Cubic SrCaAl4O8 from first principles

SrCaAl4O8 was built from CaSc2O4 (Fd-3m) by replacing 50% of the Ca by Sr in an ordered pattern, then replacing Sc by Al.

We optimised the atoms and lattice with plane-wave r2SCAN in our DFT code, keeping the symmetry. We then ran the hybrid HSE06 (VASP) on the result. For comparison we relaxed it with PBEsol (our DFT code) and the machine-learned potential MACE-MPA-0.

Computing times, on virtual CPUs of a shared AMD EPYC server
Method | k-points | One run
r2SCAN (our DFT code) | 5×5×5 | 24 s on 1 CPU
PBEsol (our DFT code) | 5×5×5 | 19 s on 1 CPU
r2SCAN+D3(BJ)-ATM (our DFT code) | 5×5×5 | 14 s on 1 CPU
MGGAC (VASP) | 5×5×5 | not given
r2SCAN0 (our DFT code) | 3×3×3 | 45 s on 1 CPU
HSE06 (VASP) | 3×3×3 | not given
HSE06+BSE (VASP) | 5×5×5 | not given
MACE-MPA-0 | n/a | under 1 s on 1 CPU
One run is the wall time to compute the 14-atom cell from scratch, at fixed geometry with those k-points, plus any analysis of its bands, orbitals and charges, which differs between methods. The time of a method with +BSE in its name includes its semilocal bands and screening, but not the run whose gap it borrows.

{"space_group": "F-43m (No. 216)", "abc_angstrom": [8.555, 8.555, 8.555], "angles": [90, 90, 90], "sites": [["O", "16e", 0.1012, 0.1012, 0.1012], ["O", "16e", 0.1455, 0.1455, 0.6455], ["Sr", "4c", 0.25, 0.25, 0.25], ["Ca", "4b", 0, 0, 0.5], ["Al", "16e", 0.1243, 0.1243, 0.8757]]}

Sr has 4 O at 2.21 Å; Ca has 4 O at 2.16 Å; Al has 6 O at 1.95 to 1.99 Å.

Property | r2SCAN | HSE06 | PBEsol | MACE-MPA-0
Band gap (eV) | 4.33 | 5.34 | 3.55 | n/a
Formation energy (eV/atom) | −3.084 | n/a | −2.913 | −2.976
Volume per atom (Å³) | 11.18 | n/a | 11.18 | 11.54
Mean static permittivity | 10.2 | n/a | 10.4 | n/a
Bulk modulus (GPa) | n/a | n/a | 164 | 158
Harmonic-mean electron mass (m_e) | 0.366 | n/a | 0.349 | n/a
Harmonic-mean hole mass (m_e) | 2.46 | n/a | 2.40 | n/a
Long-wavelength refractive index | 1.79 | n/a | 1.86 | n/a

In r2SCAN the gap is indirect; the valence edge is mainly O p. Excitons were added by the Bethe-Salpeter equation (HSE06+BSE, in VASP), on r2SCAN bands moved rigidly to the gap of HSE06. The equation's k-mesh and limited bands can put its refractive index 5% off, or 10% near the absorption edge. HSE06's gap is often 1 to 3 eV too narrow in a wide-gap crystal, and about 1 eV in a thin film, which puts the excitons too low by as much, and an index up to 15% too high. In HSE06+BSE, the mean refractive index at 589 nm is 1.83.

At 0 K, r2SCAN finds no imaginary vibration at the zone centre.